Computed properties of Ag3Ni3In2Sb2 (Pmm2)

Ag3Ni3In2Sb2 was built from Pd3Ni3In2Sb2 (Pmm2; itself made from Ni3InSb by substitution) by replacing Pd by Ag.

How was it computed?
We optimised the atoms and lattice with plane-wave PBEsol in VASP, keeping the symmetry. For comparison we relaxed it with the machine-learned potential PET-OMat-S.

Computing times, on virtual CPUs of a shared server
Method | k-points | One run
PBEsol (VASP) | 7×6×4 | 3.9 min on 2 CPUs
LAK (VASP) | 7×6×4 | 5.7 min on 6 CPUs
PET-OMat-S | n/a | under 1 s on 1 CPU
One run is the wall time to compute the 10-atom cell from scratch, at fixed geometry with those k-points, plus any analysis of its bands, orbitals and charges, which differs between methods.

A machine-learned potential finds that this structure, once disturbed, distorts and gains at least 68 meV per atom. The density of states is a broadened average over interpolated bands, and can be 20% or more from the value at the Fermi level itself. The properties listed below are for a state with no moment on Ni.

Where are the atoms?
The crystal is orthorhombic (Pmm2). Its primitive cell in POSCAR format:
Ag3Ni3In2Sb2
1.0
4.1522 0 0
0 5.4685 0
0 0 8.2531
Ni Ag In Sb
3 3 2 2
Direct
0 0.2632 0.6947
0 0.7368 0.6947
0 0.5 0.9858
0.5 0.2421 0.1421
0.5 0.7579 0.1421
0.5 0.5 0.4938
0 0 0.962
0.5 0 0.6029
0.5 0.5 0.8202
0 0.5 0.295

What does the calculation predict?
Property | Method and value
Formation energy (eV/atom) | PBEsol gives 0.033, PET-OMat-S gives 0.058
Volume per atom (Å³) | PBEsol gives 18.74, PET-OMat-S gives 19.96
Density of states at E_F (states/eV per atom) | PBEsol gives 0.39

It has no band gap in PBEsol.

What is known of its stability?
At 0 K, PET-OMat-S finds it unstable, with imaginary vibration at the zone centre (down to 27i cm⁻¹). In PBEsol it is unstable against its elements.